Hf3TiZn (Cmcm)

Hf3TiZn was built from Ti4Zn (I4/mmm) by replacing 75% of the Ti by Hf in an ordered pattern.

Method
We optimised the atoms and lattice with plane-wave r2SCAN in VASP, keeping the symmetry. We then ran BEEF-vdW (VASP) on the result. For comparison we relaxed it with PBEsol (VASP) and the machine-learned potential PET-MAD-S 1.6.

Computing times, on virtual CPUs of a shared Intel Xeon server
Method | k-points | One run
r2SCAN (VASP) | 8×7×7 | not given
PBEsol (VASP) | 8×7×7 | not given
BEEF-vdW (VASP) | 8×7×7 | not given
PET-MAD-S 1.6 | n/a | under 1 s on 1 CPU
PBEsol+DMFT (w2dynamics) | 8×8×8 | 17 min on 8 CPUs
One run is the wall time to compute the 10-atom cell from scratch, at fixed geometry with those k-points, plus any analysis of its bands, orbitals and charges, which differs between methods. DMFT's k-points and times are for primitive cells, which can have fewer atoms, and one run covers its bands and all the iterations of its loop.

BEEF-vdW is a GGA with nonlocal correlation for dispersion forces, fitted with surface chemistry in mind. The density of states is a broadened average over interpolated bands, and can be 20% or more from the value at the Fermi level itself.

Structure
{"space_group": "Cmcm (No. 63)", "abc_angstrom": [4.434, 19.813, 4.483], "angles": [90, 90, 90], "sites": [["Hf", "4c", 0, 0.0532, 0.75], ["Ti", "4c", 0, 0.5569, 0.25], ["Hf", "4c", 0, 0.1582, 0.25], ["Hf", "4c", 0, 0.3412, 0.25], ["Zn", "4c", 0, 0.2499, 0.75]]}

Properties
Property | r2SCAN | PBEsol | PET-MAD-S 1.6 | BEEF-vdW
Formation energy (eV/atom) | −0.059 | −0.054 | −0.060 | n/a
Volume per atom (Å³) | 19.69 | 18.92 | 19.68 | n/a
Bulk modulus (GPa) | n/a | n/a | 96 | n/a
Density of states within 0.4 eV of E_F (states/eV per atom) | 1.01 | 1.09 | n/a | 1.14

It has no band gap in r2SCAN, and the states at the Fermi level are mainly Hf d and Ti d. Dynamical mean-field theory (PBEsol+DMFT in w2dynamics; U = 3.7 eV and J = 0.57 eV on Ti d) describes the paramagnet at 600 K. Such results depend on U and J. The paramagnet is a Fermi liquid. It has a mass enhancement of 1.1 and no large unscreened d moment.

Stability
At 0 K, PET-MAD-S 1.6 finds no imaginary vibration in a supercell of 80 atoms. Its r2SCAN energy of mixing from Ti4Zn and Hf4Zn in the I4/mmm structure is +20 meV/atom.